Computed properties of Ca2MgCdN2I2 (Cmm2)

Ca2MgCdN2I2 was derived from Mg3CdN2I2 (Cmm2; itself made from CdZn3Se4 by substitution) by replacing 66.7% of the Mg by Ca in an ordered pattern.

Method
Structure relaxed by PBEsol in the program VASP. Also run on that structure: the hybrid HSE06@PBE (GPAW). Relaxed separately: the machine-learned potential PET-OMat-S.

Computing times, on virtual CPUs of a shared server
Method | k-points | One run
PBEsol (VASP) | 5×5×4 | not given
HSE06@PBE (GPAW) | 3×3×3 | 2.2 min on 4 CPUs
PET-OMat-S | n/a | under 1 s on 1 CPU
One run is the wall time to compute the 8-atom cell from scratch, at fixed geometry with those k-points, plus any analysis of its bands, orbitals and charges, which differs between methods.

The HSE06@PBE k-mesh misses a band edge, which was reached by a step of 0.11 eV along the PBEsol bands. Spin-orbit coupling is left out of the properties listed below, though the crystal holds I. The formation energy's elemental references include the I2 molecule.

Structure
The crystal is orthorhombic (Cmm2). Its primitive cell in extended XYZ format, in Å:
8
Lattice="3.8122 0 3.9893 -3.8122 0 3.9893 0 -6.6949 0" pbc="T T T"
N -1.782 -1.558 3.989
N 1.782 -1.558 3.989
Mg 0 -0.557 3.989
Ca -1.906 -2.68 1.995
Ca 1.906 -2.68 1.995
Cd 0 -0.849 0
I 0 -5.102 5.998
I 0 -5.102 1.98

Properties
Band gap (eV): PBEsol gives 0.64, HSE06@PBE gives 1.67
Formation energy (eV/atom): PBEsol gives −0.756, PET-OMat-S gives −0.716
Volume per atom (Å³): PBEsol gives 25.45, PET-OMat-S gives 26.70
Bulk modulus (GPa): PET-OMat-S gives 39

In PBEsol the gap is direct; the valence edge is mainly N p. GLLB-SC in the program GPAW has no result, as it didn't converge within the allowed steps.

Stability
At 0 K, PET-OMat-S finds no imaginary vibration in a supercell of 64 atoms. Its PBEsol energy of mixing from Mg3CdN2I2 and Ca3CdN2I2 in the Cmm2 structure is +19 meV/atom.